Crystal record: Gd3Co6Al2 (Im-3m)

The starting structure is that of Gd3Ni6Al2 (Im-3m), with Ni replaced by Co.

VASP relaxed the atoms and the lattice in PBE+U, with PBE PAW potentials (Al, Co, Gd), a 520 eV cutoff, Gaussian smearing of 0.1 eV, U = 6 eV on Gd f and 4×4×4 k-points along the computed cell's own vectors. The spins are collinear and spin–orbit coupling is left out, so no moment has an orbital part. An atom's moment is the part within a sphere round it, so the atoms' moments needn't add up to the cell's. In a test, such moments on V to Ni lay typically 0.2 to 0.4 μB from measured ordered moments. In a test, a search of spin orders like the one below ended with antiparallel spins for three in four known antiferromagnets, and with parallel ones for seven in eight ferromagnets.

Computing times, on virtual CPUs of a shared server
Method | k-points | Work | Runs | Total CPU time
PBE+U (VASP) | 4×4×4 | 1 cell of 22 atoms, relaxed | 4 | 20 h
A total includes any relaxation, mostly from another method's geometry, and further runs for band edges, spin states, other properties or references, whose cells and meshes can differ.

The PBE+U formation energy is against the pure elements, each relaxed by the same method, and has no fitted corrections. In a test on known compounds, such values lay typically 0.05 eV per atom from measured enthalpies, and over 0.18 in one case of ten. It doesn't show whether the crystal is stable against other compounds.

The crystal is cubic, Im-3m (No. 229), with a = 8.950 Å. These and the sites are of the conventional cell, and the computed one has 22 atoms.

Element | Site | Position | Spin moment in PBE+U (μB)
Al | 8c | 1/4, 1/4, 1/4 | 0.03
Co | 24h | 0, 0.3385, 0.3385 | −0.97
Gd | 12e | 0, 0, 0.2910 | 7.04

Net spin moment of the 22-atom cell: PBE+U gives 34.34 μB
Formation energy: PBE+U gives −0.288 eV/atom
Volume: PBE+U gives 16.29 Å³ per atom

In PBE+U the state given has antiparallel spins that don't cancel, and no gap or one of under 0.1 eV. Its spins started with sizes of 2.5 μB on Co and 7 μB on Gd. The crystal was first relaxed from a start with the spin of Gd opposed to those of the 3d metals, and one other pattern of signs was then tried at that geometry. The first state is the one given. The other had parallel spins, with a net moment of 51.48 μB for this cell, and lay 37 meV per atom of Co or Gd above it. An order that wasn't tried may lie lower. The relaxation kept the symmetry of the atoms and their starting spins. Any distortions of under 0.02 Å were then averaged out.